Relaxed structures: MoIr3

One point defect at a time was put into MoIr3: Ir vacancy; H interstitial; O interstitial. The perfect cell has 32 atoms. Its lattice was held, and the atoms relaxed.

A neutral Ir vacancy in MoIr3 (Pm-3m), 32-atom cell, relaxed in PBEsol (VASP):
{"group": "P4/mmm", "cell": {"a": 7.7, "c": 7.7}, "sites": [["Ir", "1b", 0, 0, 0.5], ["Ir", "1c", 0.5, 0.5, 0], ["Ir", "1d", 0.5, 0.5, 0.5], ["Ir", "2e", 0, 0.5, 0.5], ["Ir", "2f", 0, 0.5, 0], ["Ir", "8s", 0, 0.2498, 0.25], ["Ir", "8t", 0.2503, 0.5, 0.2502], ["Mo", "4j", 0.2392, 0.2392, 0], ["Mo", "4k", 0.252, 0.252, 0.5]]}

A neutral H interstitial in MoIr3 (Pm-3m), 32-atom cell, relaxed in PBEsol (VASP):
{"group": "P4/mmm", "cell": {"a": 7.7, "c": 7.7}, "sites": [["H", "1a", 0, 0, 0], ["Ir", "4l", 0, 0.2546, 0], ["Ir", "4m", 0, 0.2505, 0.5], ["Ir", "4n", 0.2501, 0.5, 0], ["Ir", "4o", 0.25, 0.5, 0.5], ["Ir", "8r", 0.2507, 0.2507, 0.2503], ["Mo", "2g", 0, 0, 0.2599], ["Mo", "2h", 0.5, 0.5, 0.25], ["Mo", "4i", 0, 0.5, 0.2498]]}

A neutral O interstitial in MoIr3 (Pm-3m), 32-atom cell, relaxed in PBEsol (VASP):
{"group": "P4/mmm", "cell": {"a": 7.7, "c": 7.7}, "sites": [["Ir", "4l", 0, 0.2468, 0], ["Ir", "4m", 0, 0.2768, 0.5], ["Ir", "4n", 0.2499, 0.5, 0], ["Ir", "4o", 0.2557, 0.5, 0.5], ["Ir", "8r", 0.2511, 0.2511, 0.2498], ["Mo", "2g", 0, 0, 0.2386], ["Mo", "2h", 0.5, 0.5, 0.2505], ["Mo", "4i", 0, 0.5, 0.2487], ["O", "1b", 0, 0, 0.5]]}
